Computed properties of Sc2NS (R3m)

The starting structure is a calculated one from the Alexandria database (agm005113921).

How was it computed?
The DFT code relaxed the cell in r2SCAN, with the DFT code's soft PAW datasets, plane waves to 500 eV, Gaussian smearing of 0.1 eV. A copy was also relaxed with the hybrid HSE06.

Computing times, on virtual CPUs of a shared AMD EPYC server
Method | k-points | One run
r2SCAN | 13×13×13 | 38 s on 1 CPU
r2SCAN+SOC | 13×13×13 | 2.1 min on 1 CPU
HSE06 | 11×11×11 | 44 s on 6 CPUs
One run is the wall time to compute the 4-atom cell from scratch, at fixed geometry with those k-points, plus any analysis of its bands, orbitals and charges, which differs between methods.

The formation energy's elemental references include the S8 molecule. The plasma energy is the unscreened one, from the bands' slopes on the Fermi surface, which was sampled on a fine grid of its own, and not on the k-mesh. It is not the plasmon's energy, which is shifted by transitions between bands. Among metals that have been measured, Drude fits to optical data mostly come within 10% of such values for simple and noble metals. They are up to about 40% lower for transition metals and their compounds, and lower still for strongly correlated ones. The mean over directions is a root mean square, and can be far from the value in any one direction: here the values in the basal plane and along c differ by a factor of up to 2.2. The resistivity is only the part that phonons cause in a perfect, ordered crystal, by the Boltzmann equation with harmonic phonons and no thermal expansion. In tests, half of 74 compounds measured 1.1 to 2 times r2SCAN's value, or 1.2 to 2.1 times PBEsol's, in part from their defects. A quarter measured more, carbides often several times as much, and a few about a third less than was computed. The mean over directions is the inverse of the mean conductivity, and is near a polycrystal's value. HSE06 tends to make a metal's bands too wide and its moments too large, so a GGA is often nearer to measurement.

What does the calculation predict?
Property | r2SCAN | HSE06
Formation energy (eV/atom) | −2.082 | −1.981
Volume per atom (Å³) | 14.43 | 14.29
Resistivity from phonons at 300 K (mean over directions), in μΩ cm | 42.3 | n/a
Drude plasma energy (mean over directions), in eV | 3.35 | n/a

It has no band gap in r2SCAN, and the states at the Fermi level are mainly Sc d. It has none in HSE06 either. PBEsol in a DFT program disagrees on the resistivity from phonons at 300 K (mean over directions), giving 27.4 μΩ cm.

What is known of its stability?
At 0 K, r2SCAN finds no imaginary vibration in a supercell of 500 atoms.

Where are the atoms?
The crystal is trigonal (R3m). Its primitive cell in POSCAR format:
Sc2NS
1.0
3.3427 0 0
-1.6714 -2.8949 0
0 1.9299 -5.9628
N S Sc
1 1 2
Direct
0.5946 0.1893 0.7839
0.7659 0.5318 0.2977
0 0 0.9999
0.1988 0.3976 0.5963